Relaxed structures: ZnTiO3

A uniaxial stress strained ZnTiO3 along [0001]. Positive strain is tensile. The atoms and the rest of the lattice relaxed, so that the only stress is the imposed one.

ZnTiO3 (R3c), -1.5% uniaxial strain along [0001], relaxed in r2SCAN:
{"group": "R3c", "cell": {"a": 5.101, "c": 13.545}, "sites": [["O", "18b", 0.0433, 0.3437, 0.284], ["Ti", "6a", 0, 0, 0.221], ["Zn", "6a", 0, 0, 0.4992]]}

ZnTiO3 (R3c), -1.5% uniaxial strain along [0001], relaxed in PBEsol:
{"group": "R3c", "cell": {"a": 5.09, "c": 13.511}, "sites": [["O", "18b", 0.0438, 0.3438, 0.2842], ["Ti", "6a", 0, 0, 0.2206], ["Zn", "6a", 0, 0, 0.4988]]}

ZnTiO3 (R3c), -1.5% uniaxial strain along [0001], relaxed in r2SCAN+D3(BJ)-ATM:
{"group": "R3c", "cell": {"a": 5.092, "c": 13.503}, "sites": [["O", "18b", 0.0107, 0.3767, 0.0493], ["Ti", "6a", 0, 0, 0.2792], ["Zn", "6a", 0, 0, 0.0009]]}

ZnTiO3 (R3c), -3% uniaxial strain along [0001], relaxed in r2SCAN:
{"group": "R3c", "cell": {"a": 5.121, "c": 13.339}, "sites": [["O", "18b", 0.0437, 0.3439, 0.2844], ["Ti", "6a", 0, 0, 0.2211], ["Zn", "6a", 0, 0, 0.4977]]}

ZnTiO3 (R3c), -3% uniaxial strain along [0001], relaxed in PBEsol:
{"group": "R3c", "cell": {"a": 5.11, "c": 13.305}, "sites": [["O", "18b", 0.044, 0.3441, 0.2847], ["Ti", "6a", 0, 0, 0.2208], ["Zn", "6a", 0, 0, 0.4973]]}

ZnTiO3 (R3c), -3% uniaxial strain along [0001], relaxed in r2SCAN+D3(BJ)-ATM:
{"group": "R3c", "cell": {"a": 5.112, "c": 13.298}, "sites": [["O", "18b", 0.0437, 0.3442, 0.2845], ["Ti", "6a", 0, 0, 0.221], ["Zn", "6a", 0, 0, 0.4976]]}

ZnTiO3 (R3c), -4.5% uniaxial strain along [0001], relaxed in r2SCAN:
{"group": "R3c", "cell": {"a": 5.14, "c": 13.133}, "sites": [["O", "18b", 0.0108, 0.3772, 0.0484], ["Ti", "6a", 0, 0, 0.2788], ["Zn", "6a", 0, 0, 0.0038]]}

ZnTiO3 (R3c), -4.5% uniaxial strain along [0001], relaxed in PBEsol:
{"group": "R3c", "cell": {"a": 5.131, "c": 13.099}, "sites": [["O", "18b", 0.011, 0.3775, 0.0482], ["Ti", "6a", 0, 0, 0.279], ["Zn", "6a", 0, 0, 0.0042]]}

ZnTiO3 (R3c), -4.5% uniaxial strain along [0001], relaxed in r2SCAN+D3(BJ)-ATM:
{"group": "R3c", "cell": {"a": 5.132, "c": 13.092}, "sites": [["O", "18b", 0.0111, 0.3772, 0.0484], ["Ti", "6a", 0, 0, 0.2788], ["Zn", "6a", 0, 0, 0.004]]}

ZnTiO3 (R3c), -4.5% uniaxial strain along [0001], other dimensions held, relaxed in r2SCAN:
{"group": "R3c", "cell": {"a": 5.083, "c": 13.133}, "sites": [["O", "18b", 0.0438, 0.3453, 0.2849], ["Ti", "6a", 0, 0, 0.2207], ["Zn", "6a", 0, 0, 0.4967]]}

ZnTiO3 (R3c), -4.5% uniaxial strain along [0001], other dimensions held, relaxed in PBEsol:
{"group": "R3c", "cell": {"a": 5.071, "c": 13.099}, "sites": [["O", "18b", 0.0441, 0.3455, 0.2851], ["Ti", "6a", 0, 0, 0.2205], ["Zn", "6a", 0, 0, 0.4963]]}

ZnTiO3 (R3c), -4.5% uniaxial strain along [0001], other dimensions held, relaxed in r2SCAN+D3(BJ)-ATM:
{"group": "R3c", "cell": {"a": 5.074, "c": 13.092}, "sites": [["O", "18b", 0.0123, 0.3772, 0.0484], ["Ti", "6a", 0, 0, 0.2794], ["Zn", "6a", 0, 0, 0.0034]]}
